Computed properties of BaRh2Sb (R-3m)

The starting structure is a calculated one from the Alexandria database (agm003172410).

r2SCAN: meta-GGA DFT (our DFT code), gave the structure
HSE06: hybrid DFT (our DFT code), relaxed for itself

Computing times, on virtual CPUs of a shared AMD EPYC server
Method | k-points | One run
r2SCAN (our DFT code) | 9×9×9 | 51 s on 1 CPU
r2SCAN+rVV10 (VASP) | 9×9×9 | not given
HSE06 (our DFT code) | 7×7×7 | 37 s on 4 CPUs
PBEsol+DMFT (w2dynamics) | 10×10×10 | not given
One run is the wall time to compute the 4-atom cell from scratch, at fixed geometry with those k-points, plus any analysis of its bands, orbitals and charges, which differs between methods. DMFT's k-points and times are for primitive cells, which can have fewer atoms, and one run covers its bands and all the iterations of its loop.

The plasma energy is the unscreened one, from the bands' slopes on the Fermi surface, which was sampled on a fine grid of its own, and not on the k-mesh. It is not the plasmon's energy, which is shifted by transitions between bands. Among metals that have been measured, Drude fits to optical data mostly come within 10% of such values for simple and noble metals. They are up to about 40% lower for transition metals and their compounds, and lower still for strongly correlated ones. The mean over directions is a root mean square, and can be far from the value in any one direction: here the values in the basal plane and along c differ by a factor of up to 2.8. The resistivity is only the part that phonons cause in a perfect, ordered crystal, by the Boltzmann equation with harmonic phonons and no thermal expansion. In tests, half of 74 compounds measured 1.1 to 2 times r2SCAN's value, or 1.2 to 2.1 times PBEsol's, in part from their defects. A quarter measured more, carbides often several times as much, and a few about a third less than was computed. The mean over directions is the inverse of the mean conductivity, and is near a polycrystal's value. HSE06 tends to make a metal's bands too wide and its moments too large, so a GGA is often nearer to measurement.

{"space_group": "R-3m (No. 166, hexagonal axes)", "abc_angstrom": [4.521, 4.521, 16.766], "angles": [90, 90, 120], "sites": [["Rh", "6c", 0, 0, 0.1935], ["Sb", "3b", 0, 0, 0.5], ["Ba", "3a", 0, 0, 0]]}

Method | Formation energy (eV/atom) | Volume per atom (Å³) | Resistivity from phonons at 300 K (mean over directions), in μΩ cm | Drude plasma energy (mean over directions), in eV
r2SCAN | −0.622 | 24.73 | 33.2 | 3.50
HSE06 | −0.760 | 24.38 | n/a | n/a

It has no band gap in r2SCAN. It has none in HSE06 either. Dynamical mean-field theory (PBEsol+DMFT in w2dynamics; U = 4.5 eV and J = 0.67 eV on Rh d; a static U of 2 eV on Sb p) describes the paramagnet at 600 K. Such results depend on U and J, and some true Mott insulators stay metals. The paramagnet is a Fermi liquid. It has a mass enhancement of 1.1 and no large unscreened d moment.

At 0 K, r2SCAN finds no imaginary vibration in a supercell of 256 atoms.